Monoclinic AlInGa2N2As2 from first principles

This crystal was modelled from InGaNAs (P3m1; itself made from GaN by substitution) by making a 1 + 1 superlattice of In and Al (11-20) planes (on the ordered crystal's own axes).

Structure relaxed by PBE in the program VASP. Relaxed separately: the machine-learned potential MACE-MPA-0.

Computing times, on virtual CPUs of a shared server
Method | k-points | One run
PBE (VASP) | 9×6×5 | not given
r2SCAN (GPAW) | 9×6×5 | 5.7 min on 8 CPUs
MACE-MPA-0 | n/a | under 1 s on 1 CPU
One run is the wall time to compute the 8-atom cell from scratch, at fixed geometry with those k-points, plus any analysis of its bands, orbitals and charges, which differs between methods.

The density of states is a broadened average over interpolated bands, and can be 20% or more from the value at the Fermi level itself.

The crystal is monoclinic (Pm). Its primitive cell in POSCAR format:
AlInGa2N2As2
1.0
0 0 3.6356
6.1496 0.0114 0
0.012 6.4685 0
N Ga As Al In
2 2 2 1 1
Direct
0 0.3675 0.7016
0.5 0.3721 0.1307
0 0.0468 0.6833
0.5 0.0515 0.1524
0 0.8537 0.0023
0.5 0.8993 0.4917
0 0.4433 0.9956
0.5 0.4657 0.5091

Formation energy (eV/atom): PBE gives −0.216, MACE-MPA-0 gives −0.293
Volume per atom (Å³): PBE gives 18.08, MACE-MPA-0 gives 17.70
Bulk modulus (GPa): MACE-MPA-0 gives 76
Density of states within 0.4 eV of E_F (states/eV per atom): PBE gives 0.12

It has no band gap in PBE.

At 0 K, MACE-MPA-0 finds no imaginary vibration in a supercell of 64 atoms.